Hexagonal Co2Au2CuSb from first principles

This crystal was modelled from Co2Au2InSb (P-6m2; itself made from Ni2Ge by substitution) by replacing In by Cu.

Structure relaxed by PBEsol in the program GPAW. Also run on that structure: the hybrid HSE06 (VASP) and r2SCAN (GPAW). Relaxed separately: the machine-learned potential SevenNet-l3i5.

Computing times, on virtual CPUs of a shared Intel Xeon server
Method | k-points | One run
PBEsol (GPAW) | 9×9×7 | 2.2 min on 8 CPUs
r2SCAN (GPAW) | 9×9×7 | 5.3 min on 8 CPUs
rMGGAC (VASP) | 9×9×7 | not given
HSE06 (VASP) | 8×8×6 | not given
SevenNet-l3i5 | n/a | under 1 s on 1 CPU
PBEsol+DMFT (w2dynamics) | 14×14×10 | not given
One run is the wall time to compute the 6-atom cell from scratch, at fixed geometry with those k-points, plus any analysis of its bands, orbitals and charges, which differs between methods. HSE06 (VASP) takes its exact exchange from every second k-point along each axis. DMFT's k-points and times are for primitive cells, which can have fewer atoms, and one run covers its bands and all the iterations of its loop.

A machine-learned potential finds that this structure, once disturbed, distorts and gains at least 32 meV per atom. HSE06 tends to make a metal's bands too wide and its moments too large, so a GGA is often nearer to measurement. The density of states is a broadened average over interpolated bands, and can be 20% or more from the value at the Fermi level itself. The spins were started parallel, and another order may lie lower. A review of the runs doubts the spin moment per atom and density of states from rMGGAC (VASP), as the run may have ended in a false, metastable or unconverged electronic or spin state.

data_Co2Au2CuSb
_symmetry_space_group_name_H-M 'P-6m2'
_symmetry_Int_Tables_number 187
_cell_length_a 4.283
_cell_length_b 4.283
_cell_length_c 5.549
_cell_angle_alpha 90
_cell_angle_beta 90
_cell_angle_gamma 120
loop_
_atom_site_label
_atom_site_fract_x
_atom_site_fract_y
_atom_site_fract_z
Co1 0.6667 0.3333 0
Co2 0.3333 0.6667 0.5
Cu1 0.3333 0.6667 0
Sb1 0.6667 0.3333 0.5
Au1 0 0 0.239

At 0 K, SevenNet-l3i5 finds it unstable against strain. In PBEsol it is unstable against its elements.

Method | Formation energy (eV/atom) | Spin moment per atom (μB) | Volume per atom (Å³) | Density of states at E_F (states/eV per atom)
PBEsol | 0.226 | 0.31 | 14.69 | 1.09
HSE06 | n/a | 0.56 | n/a | 0.22
SevenNet-l3i5 | 0.208 | n/a | 15.41 | n/a
r2SCAN | n/a | 0.50 | n/a | 0.50

It has no band gap in PBEsol, and the states at the Fermi level are mainly Co d. It has none in HSE06 either. Dynamical mean-field theory (PBEsol+DMFT in w2dynamics; U = 7.3 eV and J = 0.88 eV on Co d; a static U of 2 eV on Sb p) describes the paramagnet at 600 K. Such results depend on U and J, and some true Mott insulators stay metals. The paramagnet is a metal whose quasiparticles are damped, so its mass enhancement is rough. It has a mass enhancement of 2.3 and unscreened d moments of up to 1.0 μB.